Relaxed structures: SnSiC4N8

In SnSiC4N8, every N atom was replaced by P or As. Each began in the structure of SnSiC4N8, and the atoms and the lattice relaxed within its symmetry.

SnSiC4N8 (P-43m), unstable to distortion according to a learned potential, relaxed in r2SCAN (VASP):
{"group": "P-43m", "cell": {"a": 6.968}, "sites": [["C", "4e", 0.2615, 0.2615, 0.7385], ["N", "4e", 0.1618, 0.1618, 0.8382], ["N", "4e", 0.3613, 0.3613, 0.6387], ["Si", "1b", 0.5, 0.5, 0.5], ["Sn", "1a", 0, 0, 0]]}

SnSiC4N8 (P-43m), unstable to distortion according to a learned potential, relaxed in TM (VASP):
{"group": "P-43m", "cell": {"a": 6.986}, "sites": [["C", "4e", 0.2615, 0.2615, 0.7385], ["N", "4e", 0.1616, 0.1616, 0.8384], ["N", "4e", 0.3614, 0.3614, 0.6386], ["Si", "1b", 0.5, 0.5, 0.5], ["Sn", "1a", 0, 0, 0]]}

SnSiC4P8 (P-43m), unstable to distortion according to a learned potential, relaxed in PBEsol (VASP):
{"group": "P-43m", "cell": {"a": 9.413}, "sites": [["C", "4e", 0.2693, 0.2693, 0.7307], ["P", "4e", 0.1706, 0.1706, 0.8294], ["P", "4e", 0.3692, 0.3692, 0.6308], ["Si", "1b", 0.5, 0.5, 0.5], ["Sn", "1a", 0, 0, 0]]}

SnSiC4P8 (P-43m), unstable to distortion according to a learned potential, relaxed in TM (VASP):
{"group": "P-43m", "cell": {"a": 9.433}, "sites": [["C", "4e", 0.2701, 0.2701, 0.7299], ["P", "4e", 0.1718, 0.1718, 0.8282], ["P", "4e", 0.3698, 0.3698, 0.6302], ["Si", "1b", 0.5, 0.5, 0.5], ["Sn", "1a", 0, 0, 0]]}

SnSiC4As8 (P-43m), unstable to distortion according to a learned potential, relaxed in PBEsol (VASP):
{"group": "P-43m", "cell": {"a": 10.235}, "sites": [["As", "4e", 0.1608, 0.1608, 0.8392], ["As", "4e", 0.3589, 0.3589, 0.6411], ["C", "4e", 0.2589, 0.2589, 0.7411], ["Si", "1b", 0.5, 0.5, 0.5], ["Sn", "1a", 0, 0, 0]]}
